Relaxed structures: In2O3

One point defect at a time was put into In2O3: O vacancy; H interstitial. The perfect cell has 40 atoms. Its lattice was held, and the atoms relaxed.

A neutral O vacancy in In2O3 (R-3c), 40-atom cell, relaxed in r2SCAN:
{"group": "C2", "cell": {"a": 11.606, "b": 11.015, "c": 8.001, "beta": 94.12}, "sites": [["In", "4c", 0.1068, 0.751, 0.3921], ["In", "4c", 0.1072, 0.2501, 0.393], ["In", "4c", 0.1072, 0.7515, 0.8935], ["In", "4c", 0.112, 0.2421, 0.8878], ["In", "4c", 0.1261, 0.4938, 0.0974], ["In", "4c", 0.1426, 0.501, 0.6053], ["In", "4c", 0.1454, 0.9997, 0.609], ["In", "4c", 0.1454, 0.0005, 0.1064], ["O", "2a", 0, 0.9015, 0], ["O", "2b", 0, 0.1018, 0.5], ["O", "2b", 0, 0.603, 0.5], ["O", "4c", 0.0721, 0.1801, 0.1443], ["O", "4c", 0.0735, 0.3249, 0.6511], ["O", "4c", 0.0742, 0.6784, 0.1474], ["O", "4c", 0.075, 0.8247, 0.6482], ["O", "4c", 0.1726, 0.4266, 0.349], ["O", "4c", 0.1765, 0.5761, 0.8487], ["O", "4c", 0.1766, 0.927, 0.3522], ["O", "4c", 0.1816, 0.0701, 0.8537], ["O", "4c", 0.2468, 0.3508, 0.9975], ["O", "4c", 0.2495, 0.1494, 0.5018]]}

A neutral O vacancy in In2O3 (R-3c), 40-atom cell, relaxed in PBEsol:
{"group": "C2", "cell": {"a": 11.594, "b": 11.025, "c": 8.0, "beta": 93.98}, "sites": [["In", "4c", 0.1072, 0.7509, 0.3919], ["In", "4c", 0.1075, 0.7515, 0.8929], ["In", "4c", 0.1076, 0.2502, 0.3926], ["In", "4c", 0.1125, 0.2421, 0.8875], ["In", "4c", 0.1276, 0.4945, 0.0987], ["In", "4c", 0.1421, 0.5009, 0.606], ["In", "4c", 0.1447, 0.0005, 0.1071], ["In", "4c", 0.1449, 0.9997, 0.6088], ["O", "2a", 0, 0.901, 0], ["O", "2b", 0, 0.1023, 0.5], ["O", "2b", 0, 0.6034, 0.5], ["O", "4c", 0.0719, 0.1803, 0.1438], ["O", "4c", 0.0732, 0.3247, 0.6511], ["O", "4c", 0.0738, 0.6783, 0.1471], ["O", "4c", 0.0748, 0.8246, 0.6478], ["O", "4c", 0.1729, 0.4268, 0.3497], ["O", "4c", 0.1763, 0.5754, 0.8497], ["O", "4c", 0.1768, 0.9271, 0.3524], ["O", "4c", 0.182, 0.0699, 0.8538], ["O", "4c", 0.2468, 0.3512, 0.9979], ["O", "4c", 0.2495, 0.149, 0.5014]]}

A neutral O vacancy in In2O3 (R-3c), 40-atom cell, relaxed in r2SCAN+D3(BJ)-ATM:
{"group": "C2", "cell": {"a": 11.578, "b": 10.999, "c": 7.985, "beta": 94.05}, "sites": [["In", "4c", 0.1068, 0.751, 0.3919], ["In", "4c", 0.1074, 0.2501, 0.3929], ["In", "4c", 0.1074, 0.7515, 0.8935], ["In", "4c", 0.1121, 0.2421, 0.8876], ["In", "4c", 0.1254, 0.4935, 0.0971], ["In", "4c", 0.1425, 0.501, 0.6053], ["In", "4c", 0.1454, 0.9997, 0.6093], ["In", "4c", 0.1454, 0.0005, 0.1065], ["O", "2a", 0, 0.9015, 0], ["O", "2b", 0, 0.1018, 0.5], ["O", "2b", 0, 0.6031, 0.5], ["O", "4c", 0.0721, 0.1801, 0.1443], ["O", "4c", 0.0735, 0.3249, 0.6511], ["O", "4c", 0.0743, 0.6783, 0.1473], ["O", "4c", 0.075, 0.8247, 0.6482], ["O", "4c", 0.1725, 0.4267, 0.3487], ["O", "4c", 0.1764, 0.5761, 0.8486], ["O", "4c", 0.1766, 0.9271, 0.3523], ["O", "4c", 0.1817, 0.0702, 0.8538], ["O", "4c", 0.2467, 0.3509, 0.9975], ["O", "4c", 0.2495, 0.1494, 0.5019]]}

A neutral H interstitial in In2O3 (R-3c), 40-atom cell, relaxed in r2SCAN:
41
Lattice="0 6.3598 4.8541 -5.5077 -3.1799 4.8541 5.5077 -3.1799 4.8541" pbc="T T T"
In -0.098 0.026 2.006
H 2.01 -0.685 2.663
O 1.834 -0.139 3.457
O -0.772 -1.389 3.636
O -0.757 1.384 3.636
In -2.749 -1.602 4.459
In 0.026 3.185 4.5
In 2.826 -1.691 4.64
In -0.046 -0.014 5.234
O -1.922 -2.995 6.039
O -1.984 -0.139 6.015
O 0.863 1.742 6.002
O 3.474 -3.075 6.145
O -4.381 -1.612 6.076
O 1.126 -1.561 6.063
O 3.598 -0.213 6.107
O -1.584 3.186 6.055
O 0.882 4.638 6.116
In 0.009 -3.184 6.931
In -2.756 1.634 6.907
In 2.776 1.584 6.926
In -2.7 -1.499 7.559
In 0.032 3.183 7.627
In 2.751 -1.582 7.706
O -1.103 1.582 8.448
O -0.809 -4.613 8.526
O 1.622 -3.183 8.498
O -0.816 -1.768 8.475
O -3.562 0.189 8.474
O 1.929 0.181 8.493
O 4.397 1.592 8.511
O -3.562 3.003 8.466
O 1.959 2.998 8.493
In -0.01 -0.006 9.357
In 2.731 1.535 10.04
In -2.716 1.587 9.999
In 0.016 -3.18 10.058
O 0.817 -1.407 10.906
O -1.631 -0.003 10.907
O 0.802 1.409 10.918
In -0.005 0 12.471

A neutral H interstitial in In2O3 (R-3c), 40-atom cell, relaxed in PBEsol:
41
Lattice="0 6.3653 4.8453 -5.5125 -3.1826 4.8453 5.5125 -3.1826 4.8453" pbc="T T T"
In -0.051 -0.005 2.021
O 1.88 -0.15 3.373
O -0.745 1.364 3.639
O -0.773 -1.401 3.66
In -2.767 -1.61 4.461
In -0.001 3.183 4.492
In 2.807 -1.694 4.617
In -0.066 -0.017 5.257
O 1.123 -1.57 6.048
O -2.008 -0.136 6.008
O 0.853 1.736 5.998
O 3.509 -3.07 6.133
O -1.967 -3.029 6.07
O -4.382 -1.606 6.072
O 3.587 -0.222 6.092
O -1.598 3.19 6.052
O 0.84 4.597 6.068
In -0.003 -3.19 6.917
In 2.77 1.573 6.914
In -2.778 1.653 6.887
H -3.168 -3.686 7.405
In -2.71 -1.447 7.581
In 0.026 3.18 7.622
In 2.767 -1.601 7.691
O -1.122 1.576 8.432
O -0.82 -4.612 8.507
O 1.613 -3.19 8.481
O -0.817 -1.766 8.455
O -3.598 0.218 8.454
O 1.94 0.167 8.485
O 4.381 1.588 8.489
O -3.578 3.005 8.458
O 1.952 2.983 8.483
In -0.006 -0.004 9.337
In 0.005 -3.19 10.048
In 2.731 1.547 10.036
In -2.742 1.566 9.982
O 0.797 -1.407 10.889
O -1.641 -0.013 10.883
O 0.794 1.406 10.9
In -0.023 -0.002 12.458

A neutral H interstitial in In2O3 (R-3c), 40-atom cell, relaxed in r2SCAN+D3(BJ)-ATM:
41
Lattice="0 6.3504 4.8404 -5.4996 -3.1752 4.8404 5.4996 -3.1752 4.8404" pbc="T T T"
In -0.1 0.027 1.996
H 1.992 -0.691 2.658
O 1.828 -0.139 3.45
O -0.77 -1.386 3.625
O -0.756 1.383 3.624
In -2.743 -1.599 4.444
In 0.027 3.182 4.485
In 2.823 -1.688 4.626
In -0.043 -0.014 5.218
O -1.918 -2.99 6.021
O 1.125 -1.557 6.048
O -1.98 -0.14 5.997
O 0.863 1.741 5.984
O -1.58 3.181 6.037
O 3.466 -3.072 6.13
O -4.374 -1.611 6.058
O 3.594 -0.213 6.09
O 0.883 4.632 6.1
In 0.01 -3.179 6.91
In -2.75 1.63 6.885
In 2.773 1.582 6.904
In -2.697 -1.499 7.54
In 0.033 3.178 7.607
In 2.747 -1.579 7.687
O -3.556 0.189 8.45
O -1.101 1.579 8.423
O -3.555 2.998 8.442
O -0.807 -4.606 8.502
O 1.618 -3.178 8.475
O -0.815 -1.767 8.453
O 1.926 0.183 8.468
O 4.391 1.59 8.488
O 1.958 2.994 8.468
In -0.011 -0.007 9.328
In 0.017 -3.175 10.032
In 2.727 1.532 10.014
In -2.711 1.585 9.972
O 0.816 -1.404 10.875
O -1.627 -0.003 10.876
O 0.8 1.407 10.886
In -0.004 0 12.437
